Relaxed structures: Cu2GaAlS4

The amount of Zn in Cu2GaAlS4 was varied, by putting it in place of one Cu atom in cells of 64, 40 and 16 atoms. In each cell the atoms and the lattice relaxed.

Cu2GaAlS4 (I-42m), relaxed in r2SCAN-L (VASP):
{"group": "I-42m", "cell": {"a": 5.247, "c": 10.748}, "sites": [["Al", "2b", 0, 0, 0.5], ["Cu", "4d", 0, 0.5, 0.25], ["Ga", "2a", 0, 0, 0], ["S", "8i", 0.2469, 0.2469, 0.6243]]}

Zn substituting for Cu in Cu2GaAlS4 (I-42m), 6.25% Zn, relaxed in r2SCAN (our DFT code):
{"group": "P-4", "cell": {"a": 10.573, "c": 10.66}, "sites": [["Al", "4h", 0.0003, 0.2491, 0.2499], ["Al", "4h", 0.2471, 0.4976, 0.7521], ["Cu", "1a", 0, 0, 0], ["Cu", "1b", 0, 0, 0.5], ["Cu", "1c", 0.5, 0.5, 0], ["Cu", "2g", 0, 0.5, 0.5002], ["Cu", "2g", 0, 0.5, 0.9998], ["Cu", "4h", 0.2491, 0.7509, 0.4984], ["Cu", "4h", 0.2497, 0.2497, 0.9996], ["Ga", "4h", 0.0003, 0.7509, 0.7501], ["Ga", "4h", 0.2465, 0.503, 0.2474], ["S", "4h", 0.1222, 0.6272, 0.3757], ["S", "4h", 0.123, 0.8734, 0.1246], ["S", "4h", 0.1231, 0.3727, 0.1241], ["S", "4h", 0.1234, 0.1269, 0.3759], ["S", "4h", 0.1261, 0.3764, 0.6246], ["S", "4h", 0.1268, 0.6237, 0.8756], ["S", "4h", 0.371, 0.6249, 0.6265], ["S", "4h", 0.3732, 0.3769, 0.8761], ["Zn", "1d", 0.5, 0.5, 0.5]]}

Zn substituting for Cu in Cu2GaAlS4 (I-42m), 6.25% Zn, relaxed in PBEsol (our DFT code):
{"group": "P-4", "cell": {"a": 10.542, "c": 10.548}, "sites": [["Al", "4h", 0.0003, 0.2491, 0.2499], ["Al", "4h", 0.2469, 0.4975, 0.7524], ["Cu", "1a", 0, 0, 0], ["Cu", "1b", 0, 0, 0.5], ["Cu", "1c", 0.5, 0.5, 0], ["Cu", "2g", 0, 0.5, 0.5002], ["Cu", "2g", 0, 0.5, 0.9998], ["Cu", "4h", 0.2493, 0.2493, 0.5017], ["Cu", "4h", 0.2496, 0.2497, 0.9996], ["Ga", "4h", 0.0003, 0.751, 0.7501], ["Ga", "4h", 0.2464, 0.503, 0.2472], ["S", "4h", 0.1223, 0.627, 0.3779], ["S", "4h", 0.1232, 0.3729, 0.1218], ["S", "4h", 0.1232, 0.8736, 0.1224], ["S", "4h", 0.1236, 0.1268, 0.3782], ["S", "4h", 0.1258, 0.3763, 0.6224], ["S", "4h", 0.1265, 0.624, 0.878], ["S", "4h", 0.3706, 0.6257, 0.6252], ["S", "4h", 0.3733, 0.3767, 0.8785], ["Zn", "1d", 0.5, 0.5, 0.5]]}

Zn substituting for Cu in Cu2GaAlS4 (I-42m), 6.25% Zn, relaxed in HSE06 (our DFT code):
{"group": "P-4", "cell": {"a": 10.595, "c": 10.804}, "sites": [["Al", "4h", 0.0003, 0.2491, 0.2499], ["Al", "4h", 0.2472, 0.4975, 0.7518], ["Cu", "1a", 0, 0, 0], ["Cu", "1b", 0, 0, 0.5], ["Cu", "1c", 0.5, 0.5, 0], ["Cu", "2g", 0, 0.5, 0.5002], ["Cu", "2g", 0, 0.5, 0.9997], ["Cu", "4h", 0.2489, 0.2489, 0.5015], ["Cu", "4h", 0.2498, 0.2498, 0.9996], ["Ga", "4h", 0.0002, 0.7509, 0.7502], ["Ga", "4h", 0.2465, 0.5029, 0.2476], ["S", "4h", 0.1223, 0.6272, 0.3735], ["S", "4h", 0.1232, 0.3728, 0.1265], ["S", "4h", 0.1232, 0.8734, 0.1268], ["S", "4h", 0.1236, 0.1268, 0.3735], ["S", "4h", 0.126, 0.3763, 0.6267], ["S", "4h", 0.1268, 0.6237, 0.8731], ["S", "4h", 0.3718, 0.6244, 0.628], ["S", "4h", 0.3733, 0.3769, 0.8736], ["Zn", "1d", 0.5, 0.5, 0.5]]}

Zn substituting for Cu in Cu2GaAlS4 (I-42m), 10% Zn, relaxed in r2SCAN (our DFT code):
{"group": "I-4", "cell": {"a": 11.865, "c": 10.643}, "sites": [["Al", "2a", 0, 0, 0], ["Al", "8g", 0.1033, 0.2986, 0.5017], ["Cu", "2d", 0, 0.5, 0.75], ["Cu", "8g", 0.0993, 0.8002, 0.7499], ["Cu", "8g", 0.1006, 0.8009, 0.2484], ["Ga", "2b", 0, 0, 0.5], ["Ga", "8g", 0.0977, 0.2968, 0.998], ["S", "8g", 0.0473, 0.6533, 0.3762], ["S", "8g", 0.0491, 0.1466, 0.1262], ["S", "8g", 0.051, 0.1518, 0.6254], ["S", "8g", 0.0534, 0.6489, 0.8735], ["S", "8g", 0.2481, 0.2499, 0.374], ["Zn", "2c", 0, 0.5, 0.25]]}

Zn substituting for Cu in Cu2GaAlS4 (I-42m), 10% Zn, relaxed in PBEsol (our DFT code):
{"group": "I-4", "cell": {"a": 11.827, "c": 10.539}, "sites": [["Al", "2a", 0, 0, 0], ["Al", "8g", 0.1034, 0.2986, 0.5022], ["Cu", "2d", 0, 0.5, 0.75], ["Cu", "8g", 0.0993, 0.8003, 0.7499], ["Cu", "8g", 0.1005, 0.8006, 0.2484], ["Ga", "2b", 0, 0, 0.5], ["Ga", "8g", 0.0977, 0.2967, 0.9978], ["S", "8g", 0.048, 0.6539, 0.3751], ["S", "8g", 0.0492, 0.147, 0.1284], ["S", "8g", 0.051, 0.1514, 0.6279], ["S", "8g", 0.053, 0.6491, 0.8711], ["S", "8g", 0.2482, 0.2498, 0.3718], ["Zn", "2c", 0, 0.5, 0.25]]}

Zn substituting for Cu in Cu2GaAlS4 (I-42m), 10% Zn, relaxed in HSE06 (our DFT code):
{"group": "I-4", "cell": {"a": 11.904, "c": 10.767}, "sites": [["Al", "2a", 0, 0, 0], ["Al", "8g", 0.1034, 0.2986, 0.5012], ["Cu", "2d", 0, 0.5, 0.75], ["Cu", "8g", 0.0992, 0.8001, 0.7499], ["Cu", "8g", 0.1006, 0.8012, 0.2486], ["Ga", "2b", 0, 0, 0.5], ["Ga", "8g", 0.0976, 0.2969, 0.9983], ["S", "8g", 0.0473, 0.6525, 0.3778], ["S", "8g", 0.0491, 0.1467, 0.124], ["S", "8g", 0.051, 0.1516, 0.6228], ["S", "8g", 0.0533, 0.6489, 0.8761], ["S", "8g", 0.2485, 0.2498, 0.3761], ["Zn", "2c", 0, 0.5, 0.25]]}

Zn substituting for Cu in Cu2GaAlS4 (I-42m), 25% Zn, relaxed in r2SCAN (our DFT code):
16
Lattice="-2.7012 -2.7009 -5.2815 -2.7012 -2.7009 5.2815 -5.3749 5.3743 0" pbc="T T T"
Cu -2.694 -0.007 -2.601
Zn -5.382 2.68 -2.641
S -4.004 -1.412 -1.348
S -6.795 1.354 -1.33
Al -2.695 -2.662 -0.001
Ga -5.325 -0.017 0.013
Ga -0.063 0.003 0.013
Al -2.694 2.648 -0.001
S -4.017 -3.979 1.319
S -6.774 -1.437 1.319
S -1.407 -1.4 1.345
S -3.982 1.386 1.345
Cu -2.694 -0.007 2.64
Cu -5.382 2.68 2.608
S -4.086 -1.302 3.933
S -6.67 1.306 3.951

Zn substituting for Cu in Cu2GaAlS4 (I-42m), 25% Zn, relaxed in PBEsol (our DFT code):
16
Lattice="-2.6932 -2.6925 -5.2299 -2.6932 -2.6925 5.2299 -5.3555 5.354 0" pbc="T T T"
Cu -2.685 -0.008 -2.57
Zn -5.363 2.669 -2.616
S -3.999 -1.404 -1.358
S -6.774 1.336 -1.333
Al -2.688 -2.65 -0.002
Ga -5.31 -0.018 0.014
Ga -0.061 0.002 0.014
Al -2.683 2.635 -0.002
S -4.017 -3.963 1.322
S -6.741 -1.437 1.322
S -1.399 -1.39 1.353
S -3.972 1.374 1.353
Cu -2.685 -0.008 2.613
Cu -5.363 2.669 2.581
S -4.065 -1.304 3.872
S -6.645 1.311 3.897

Zn substituting for Cu in Cu2GaAlS4 (I-42m), 25% Zn, relaxed in r2SCAN-L (VASP):
16
Lattice="-2.6975 -2.6984 -5.2913 -2.6975 -2.6984 5.2913 -5.3894 5.3913 0" pbc="T T T"
Cu -5.394 -2.7 -2.641
Cu -2.696 -0.001 -2.595
S -3.992 -1.42 -1.339
S -6.812 1.379 -1.33
Al -2.686 -2.663 0.004
Ga -5.331 -0.006 -0.003
Ga -0.061 0.004 -0.003
Al -2.707 2.66 0.004
S -4.006 -3.972 1.322
S -6.781 -1.428 1.322
S -1.408 -1.396 1.344
S -3.984 1.393 1.344
Zn -8.088 -0.004 2.643
Cu -5.391 2.694 2.595
S -4.098 -1.281 3.953
S -6.667 1.311 3.962

Zn substituting for Cu in Cu2GaAlS4 (I-42m), 25% Zn, relaxed in HSE06 (our DFT code):
16
Lattice="-2.7076 -2.7071 -5.3372 -2.7076 -2.7071 5.3372 -5.3973 5.3961 0" pbc="T T T"
Cu -2.703 -0.004 -2.629
S -4.013 -1.417 -1.336
S -6.809 1.37 -1.325
Al -2.696 -2.668 0
Ga -5.344 -0.015 0.008
Ga -0.063 0.006 0.008
Al -2.71 2.659 0
S -4.019 -3.995 1.316
S -6.803 -1.428 1.316
S -1.404 -1.399 1.336
S -4.002 1.39 1.336
Cu -5.402 2.694 2.637
Zn -8.109 -0.013 2.667
Cu -2.703 -0.004 2.664
S -4.101 -1.299 4.001
S -6.702 1.31 4.012
